Relaxed structures: Sr2Pd4SnSb3

One point defect at a time was put into Sr2Pd4SnSb3: Sb vacancy (5-fold site); O interstitial. The perfect cell has 30 atoms. Its lattice was held, and the atoms relaxed.

Sr2Pd4SnSb3 (P-4m2), relaxed in r2SCAN+D3(BJ)-ATM:
{"group": "P-4m2", "cell": {"a": 4.606, "c": 10.838}, "sites": [["Pd", "1a", 0, 0, 0], ["Pd", "1b", 0.5, 0.5, 0], ["Pd", "2g", 0, 0.5, 0.6306], ["Sb", "1d", 0, 0, 0.5], ["Sb", "2g", 0, 0.5, 0.8731], ["Sn", "1c", 0.5, 0.5, 0.5], ["Sr", "2g", 0, 0.5, 0.2412]]}

A neutral Sb vacancy (5-fold site) in Sr2Pd4SnSb3 (P-4m2), 30-atom cell, relaxed in r2SCAN:
29
Lattice="4.6304 -4.6304 0 9.2608 4.6304 0 0 0 10.8692" pbc="T T T"
Pd 4.68 -4.285 0.119
Pd 2.643 -2.268 0.116
Pd 9.211 -0.345 0.119
Pd 6.617 2.268 0.116
Sb 11.576 0 1.268
Sb 2.311 -0.006 1.385
Sb 6.95 0.006 1.385
Sr 9.261 2.315 2.523
Sr 4.653 -2.288 2.664
Sr 4.608 2.288 2.664
Pd 11.576 0 3.943
Pd 2.297 -0.004 4.036
Pd 6.964 0.004 4.036
Sn 6.946 -2.315 5.448
Sb 4.63 0 5.436
Sb 9.291 -0.009 5.425
Sb 13.861 0.009 5.425
Sn 6.95 2.339 5.408
Sn 11.571 2.291 5.408
Pd 9.261 2.315 6.748
Pd 4.609 -2.324 6.804
Pd 4.652 2.324 6.804
Sr 2.238 -0.067 8.264
Sr 7.022 0.067 8.264
Sr 11.576 0 8.393
Sb 4.727 -2.206 9.391
Sb 4.533 2.206 9.391
Pd 6.946 -2.315 10.842
Pd 4.63 0 10.849

A neutral Sb vacancy (5-fold site) in Sr2Pd4SnSb3 (P-4m2), 30-atom cell, relaxed in PBEsol:
29
Lattice="4.5864 -4.5864 0 9.1727 4.5864 0 0 0 10.7905" pbc="T T T"
Pd 6.88 -2.293 0.011
Pd 4.586 0 0.015
Sb 11.466 0 1.217
Sb 2.299 0.004 1.356
Sb 6.874 -0.004 1.356
Sr 4.581 -2.303 2.562
Sr 9.178 -2.283 2.562
Sr 9.173 2.293 2.598
Pd 11.466 0 3.873
Pd 2.29 0.001 3.991
Pd 6.883 -0.001 3.991
Sb 4.566 -4.564 5.391
Sn 2.311 -2.312 5.38
Sn 6.88 -2.293 5.446
Sb 4.586 0 5.443
Sb 9.193 -0.022 5.391
Sn 6.862 2.312 5.38
Pd 9.173 2.293 6.721
Pd 4.56 -2.314 6.879
Pd 9.199 -2.272 6.879
Sr 2.28 -0.012 8.226
Sr 6.893 0.012 8.226
Sr 11.466 0 8.273
Sb 4.527 -2.343 9.523
Sb 9.232 -2.243 9.523
Pd 9.137 0.168 10.756
Pd 7.06 2.26 10.75
Pd 11.285 2.326 10.75
Pd 9.209 4.418 10.756

A neutral Sb vacancy (5-fold site) in Sr2Pd4SnSb3 (P-4m2), 30-atom cell, relaxed in r2SCAN+D3(BJ)-ATM:
29
Lattice="4.6059 -4.6059 0 9.2118 4.6059 0 0 0 10.8381" pbc="T T T"
Pd 4.647 -4.306 0.098
Pd 2.596 -2.263 0.096
Pd 9.17 -0.3 0.098
Pd 6.616 2.263 0.096
Sb 11.515 0 1.276
Sb 2.296 -0.005 1.38
Sb 6.916 0.005 1.38
Sr 9.212 2.303 2.527
Sr 4.625 -2.278 2.653
Sr 4.587 2.278 2.653
Pd 11.515 0 3.935
Pd 2.281 -0.008 4.016
Pd 6.93 0.008 4.016
Sn 6.909 -2.303 5.426
Sb 4.606 0 5.414
Sb 9.24 -0.004 5.418
Sb 13.79 0.004 5.418
Sn 6.918 2.326 5.403
Sn 11.506 2.28 5.403
Pd 4.589 -2.307 6.79
Pd 4.623 2.307 6.79
Pd 9.212 2.303 6.771
Sr 2.228 -0.066 8.237
Sr 6.984 0.066 8.237
Sr 11.515 0 8.359
Sb 4.696 -2.204 9.37
Sb 4.516 2.204 9.37
Pd 6.909 -2.303 10.816
Pd 4.606 0 10.823

A neutral O interstitial in Sr2Pd4SnSb3 (P-4m2), 30-atom cell, relaxed in PBEsol:
31
Lattice="4.5864 -4.5864 0 9.1727 4.5864 0 0 0 10.7905" pbc="T T T"
Sb 11.442 -0.079 1.262
Sb 2.309 0.093 1.261
Sb 6.877 0.007 1.406
Sr 4.502 -2.295 2.598
Sr 9.171 -2.288 2.571
Sr 9.256 2.306 2.598
O 2.293 -2.287 3.585
Pd 2.315 0.046 3.915
Pd 11.443 -0.037 3.915
Pd 6.879 0.004 3.998
Sn 6.904 -2.314 5.335
Sn 6.854 2.322 5.335
Sb 4.586 -4.582 5.355
Sb 4.587 0.012 5.399
Sb 9.172 -0.005 5.399
Sn 2.293 -2.29 5.655
Pd 4.65 -2.306 6.778
Pd 9.173 -2.29 6.788
Pd 9.109 2.314 6.777
Sr 6.88 0.003 8.124
Sr 11.464 -0.048 8.204
Sr 2.298 0.054 8.204
Sb 4.572 -2.291 9.388
Sb 4.59 2.295 9.4
Sb 9.194 2.293 9.387
Pd 6.872 -2.197 10.732
Pd 13.754 -0.001 10.747
Pd 6.896 2.212 10.733
Pd 2.298 -2.285 10.789
Pd 4.632 -0.008 10.762
Pd 9.119 0.01 10.76

A neutral O interstitial in Sr2Pd4SnSb3 (P-4m2), 30-atom cell, relaxed in r2SCAN+D3(BJ)-ATM:
31
Lattice="4.6059 -4.6059 0 9.2118 4.6059 0 0 0 10.8381" pbc="T T T"
Sb 11.496 -0.084 1.263
Sb 2.316 0.097 1.264
Sb 6.906 0.006 1.413
Sr 4.51 -2.303 2.617
Sr 9.211 -2.298 2.583
Sr 9.306 2.313 2.616
O 2.303 -2.298 3.645
Pd 11.495 -0.062 3.932
Pd 2.322 0.071 3.933
Pd 6.909 0.003 4.018
Sb 4.605 -4.602 5.379
Sn 6.933 -2.317 5.363
Sb 4.602 0.017 5.42
Sb 9.216 -0.009 5.42
Sn 6.885 2.325 5.36
Sn 2.302 -2.3 5.687
Pd 4.668 -2.313 6.798
Pd 9.213 -2.299 6.814
Pd 9.149 2.321 6.798
Sr 6.91 0.004 8.157
Sr 11.514 -0.049 8.235
Sr 2.306 0.055 8.235
Sb 4.59 -2.297 9.423
Sb 9.214 -2.301 9.439
Sb 9.233 2.301 9.423
Pd 2.307 -2.295 10.835
Pd 6.899 -2.208 10.777
Pd 4.65 -0.007 10.809
Pd 9.161 0.01 10.808
Pd 13.815 0.001 10.785
Pd 6.926 2.22 10.778
